Relaxed structures: InGaSeTe

In InGaSeTe, one Te atom in 8 was replaced by S, I or Bi. All runs used one cell of 32 atoms, in which the atoms and the lattice relaxed.

InGaSeTe (P-6m2), relaxed in PBE+D3(BJ) (VASP):
{"group": "P-6m2", "cell": {"a": 4.06, "c": 16.466}, "sites": [["Ga", "2g", 0, 0, 0.4252], ["In", "2h", "1/3", "2/3", 0.0841], ["Se", "2h", "1/3", "2/3", 0.3622], ["Te", "2i", "2/3", "1/3", 0.1777]]}

S substituting for Te in InGaSeTe (P-6m2), 1 in 8, relaxed in PBE+D3(BJ) (VASP):
{"group": "P3m1", "cell": {"a": 8.055, "c": 16.467}, "sites": [["Ga", "1c", "2/3", "1/3", 0.4266], ["Ga", "1c", "2/3", "1/3", 0.5763], ["Ga", "3d", 0.1664, 0.3328, 0.5747], ["Ga", "3d", 0.1666, 0.3333, 0.4253], ["In", "1b", "1/3", "2/3", 0.0841], ["In", "1b", "1/3", "2/3", 0.9164], ["In", "3d", 0.324, 0.162, 0.9129], ["In", "3d", 0.3303, 0.1652, 0.0816], ["S", "1a", 0, 0, 0.843], ["Se", "1b", "1/3", "2/3", 0.3612], ["Se", "1b", "1/3", "2/3", 0.6377], ["Se", "3d", 0.3316, 0.1658, 0.6392], ["Se", "3d", 0.3342, 0.1671, 0.3616], ["Te", "1a", 0, 0, 0.1784], ["Te", "3d", 0.0016, 0.5008, 0.8204], ["Te", "3d", 0.5012, 0.0024, 0.1763]]}

I substituting for Te in InGaSeTe (P-6m2), 1 in 8, relaxed in PBE+D3(BJ) (VASP):
{"group": "P3m1", "cell": {"a": 8.103, "c": 16.632}, "sites": [["Ga", "1c", "2/3", "1/3", 0.425], ["Ga", "1c", "2/3", "1/3", 0.5734], ["Ga", "3d", 0.1664, 0.3328, 0.573], ["Ga", "3d", 0.1665, 0.333, 0.425], ["I", "1a", 0, 0, 0.823], ["In", "1b", "1/3", "2/3", 0.0839], ["In", "1b", "1/3", "2/3", 0.9164], ["In", "3d", 0.3338, 0.1669, 0.0872], ["In", "3d", 0.357, 0.1785, 0.9187], ["Se", "1b", "1/3", "2/3", 0.363], ["Se", "1b", "1/3", "2/3", 0.6355], ["Se", "3d", 0.3324, 0.1662, 0.6357], ["Se", "3d", 0.3332, 0.1666, 0.3626], ["Te", "1a", 0, 0, 0.1794], ["Te", "3d", 0.0031, 0.5016, 0.1792], ["Te", "3d", 0.0041, 0.5021, 0.8186]]}

Bi substituting for Te in InGaSeTe (P-6m2), 1 in 8, spin-polarized, relaxed in PBE+D3(BJ) (VASP):
{"group": "P3m1", "cell": {"a": 8.046, "c": 16.741}, "sites": [["Bi", "1a", 0, 0, 0.8025], ["Ga", "1c", "2/3", "1/3", 0.4251], ["Ga", "1c", "2/3", "1/3", 0.572], ["Ga", "3d", 0.1668, 0.3335, 0.4254], ["Ga", "3d", 0.1674, 0.3348, 0.5724], ["In", "1b", "1/3", "2/3", 0.0842], ["In", "1b", "1/3", "2/3", 0.9185], ["In", "3d", 0.3118, 0.1559, 0.92], ["In", "3d", 0.3317, 0.1659, 0.0854], ["Se", "1b", "1/3", "2/3", 0.3623], ["Se", "1b", "1/3", "2/3", 0.6368], ["Se", "3d", 0.333, 0.1665, 0.3625], ["Se", "3d", 0.3336, 0.1668, 0.6354], ["Te", "1a", 0, 0, 0.1803], ["Te", "3d", 0.0006, 0.5003, 0.1779], ["Te", "3d", 0.5023, 0.0046, 0.8272]]}
